Relaxed structures: ScNbSi2

One point defect at a time was put into ScNbSi2: Si vacancy (next to 3 Nb, 4 Sc and 2 Si); Si vacancy (next to 4 Nb, 3 Sc and 2 Si); Si interstitial. The perfect cell has 32 atoms. Its lattice was held, and the atoms relaxed.

A neutral Si vacancy (next to 3 Nb, 4 Sc and 2 Si) in ScNbSi2 (Pmc21), 32-atom cell, relaxed in PBE:
31
Lattice="0 5.1866 6.7874 0 -5.1866 6.7874 7.461 -5.1866 0" pbc="T T T"
Nb 0 -0.635 1.183
Sc 5.666 -3.22 2.252
Si 5.607 -5.758 3.095
Si 1.854 -0.571 3.095
Si 0 -2.047 3.66
Si 3.763 -1.982 3.66
Nb 3.746 -4.541 4.59
Nb 3.715 0.645 4.59
Nb 0 0.499 4.664
Sc 5.667 -1.96 5.545
Sc 5.6 -7.126 5.58
Sc 1.861 -1.939 5.58
Si 1.862 -4.616 6.491
Si 5.581 -4.624 6.51
Si 1.88 0.563 6.51
Si 5.599 0.571 6.491
Si 0 -3.152 7.082
Si 3.722 -3.155 7.074
Si 0 1.985 7.06
Si 3.739 2.032 7.074
Nb 3.722 -5.797 7.995
Nb 0 -0.624 7.975
Nb 3.739 -0.61 7.995
Sc 1.795 -3.22 9.039
Sc 5.58 -3.246 8.988
Sc 1.882 1.941 8.988
Si 5.662 -5.78 9.9
Si 1.799 -0.593 9.9
Si 3.698 -1.982 10.448
Nb 0 0.675 11.387
Sc 1.794 -1.96 12.333

A neutral Si vacancy (next to 4 Nb, 3 Sc and 2 Si) in ScNbSi2 (Pmc21), 32-atom cell, relaxed in PBE:
31
Lattice="0 5.1866 6.7874 0 -5.1866 6.7874 7.461 -5.1866 0" pbc="T T T"
Nb 0.02 -0.629 1.205
Sc 5.612 -3.242 2.222
Si 5.604 -5.748 3.101
Si 1.865 -0.569 3.097
Si 0.01 -2.016 3.673
Si 3.721 -2.016 3.673
Nb 3.797 -4.552 4.634
Nb 0.023 0.654 4.595
Nb 3.707 0.654 4.595
Sc 5.571 -7.138 5.585
Sc 5.621 -1.952 5.585
Sc 1.865 -1.948 5.6
Si 1.865 -4.627 6.44
Si 5.605 -4.635 6.485
Si 1.865 0.528 6.536
Si 5.587 0.552 6.485
Si 7.453 -8.375 7.056
Si 3.739 -3.188 7.056
Si 0.014 2.004 7.095
Si 3.717 2.004 7.095
Nb 3.71 -5.816 7.993
Nb 7.4 -5.825 7.952
Nb 3.791 -0.639 7.952
Sc 1.865 -3.21 8.972
Sc 5.579 -3.242 9.01
Sc 1.865 1.741 9.102
Si 5.588 -5.748 9.888
Si 0.053 -1.882 10.411
Si 3.678 -1.882 10.411
Nb 7.395 -4.552 11.421
Sc 1.865 -1.929 12.387

A neutral Si interstitial in ScNbSi2 (Pmc21), 32-atom cell, relaxed in PBE:
33
Lattice="0 5.1866 6.7874 0 -5.1866 6.7874 7.461 -5.1866 0" pbc="T T T"
Nb 0 -0.653 1.182
Sc 5.616 -3.241 2.207
Si 5.524 -5.777 3.03
Si 1.865 -0.624 2.987
Si 7.418 -7.169 3.666
Si 3.774 -1.982 3.666
Si 1.865 1.123 4.444
Nb 7.068 -4.562 4.621
Nb 3.695 -4.533 4.57
Nb 4.123 0.625 4.621
Sc 1.865 -1.854 5.548
Sc 5.567 -7.109 5.601
Sc 5.625 -1.923 5.601
Si 1.865 -4.551 6.459
Si 5.504 -4.601 6.565
Si 1.865 0.591 6.641
Si 5.687 0.585 6.565
Si 0.011 -3.13 7.031
Si 3.719 -3.13 7.031
Si 7.414 -3.176 7.102
Si 3.777 2.011 7.102
Nb 3.73 -5.839 7.97
Nb 7.458 -5.819 7.971
Nb 3.734 -0.632 7.971
Sc 1.865 -3.193 8.868
Sc 5.576 -3.241 8.994
Sc 1.865 1.961 9.012
Si 5.668 -5.777 9.818
Si 1.865 -0.564 9.875
Si 0.009 -2.01 10.464
Si 3.722 -2.01 10.464
Nb 0.035 0.654 11.358
Sc 1.865 -1.853 12.483
